Crystal record: Sc4ZnCd3Sn4 (Imm2)

This crystal was derived from ScZnSn (P63/mmc) by replacing 75% of the Zn by Cd in an ordered pattern.

Method
We optimised the atoms and lattice with plane-wave PBEsol, keeping the symmetry. For comparison we relaxed it with the hybrid HSEsol and the machine-learned potential PET-MAD-S 1.6.

Computing times, on virtual CPUs of a shared AMD EPYC server
Method | k-points | One run
PBEsol | 7×7×7 | 2.4 min on 1 CPU
r2SCAN | 7×7×7 | 63 s on 2 CPUs
HSEsol | 7×7×7 | 1.6 min on 16 CPUs
PET-MAD-S 1.6 | n/a | under 1 s on 1 CPU
One run is the wall time to compute the 12-atom cell from scratch, at fixed geometry with those k-points, plus any analysis of its bands, orbitals and charges, which differs between methods.

PBEsol: This metal's shear constants change too much with the k-mesh or smearing to give. HSEsol tends to make a metal's bands too wide and its moments too large, so a GGA is often nearer to measurement. HSEsol is HSE06's screened hybrid on PBEsol in place of PBE. The density of states is a broadened average over interpolated bands, and can be 20% or more from the value at the Fermi level itself.

Properties
Property | Method and value
Formation energy (eV/atom) | PBEsol gives −0.410, PET-MAD-S 1.6 gives −0.384
Volume per atom (Å³) | PBEsol gives 21.15, HSEsol gives 21.34, PET-MAD-S 1.6 gives 21.34
Bulk modulus (GPa) | PBEsol gives 75, PET-MAD-S 1.6 gives 73
Density of states within 0.4 eV of E_F (states/eV per atom) | PBEsol gives 0.47, HSEsol gives 0.32

It has no band gap in PBEsol, and the states at the Fermi level are mainly Sc d. It has none in HSEsol either.

Stability
At 0 K, PBEsol finds no imaginary vibration at the zone centre.

Structure
The crystal is orthorhombic (Imm2). Its primitive cell in fractional coordinates:
a, b, c = 4.721, 8.34, 8.032 Å; α, β, γ = 121.27°, 72.91°, 90°
Sc 0.9982 0.0115 0.0037
Sc 0.4987 0.49 0.0026
Sc 0.2513 0.7374 0.4974
Sc 0.7518 0.2578 0.4963
Cd 0.131 0.2024 0.738
Cd 0.619 0.7144 0.762
Cd 0.875 0.7893 0.25
Zn 0.375 0.2953 0.25
Sn 0.375 0.9719 0.25
Sn 0.875 0.4506 0.25
Sn 0.6251 0.0396 0.7498
Sn 0.1249 0.5398 0.7502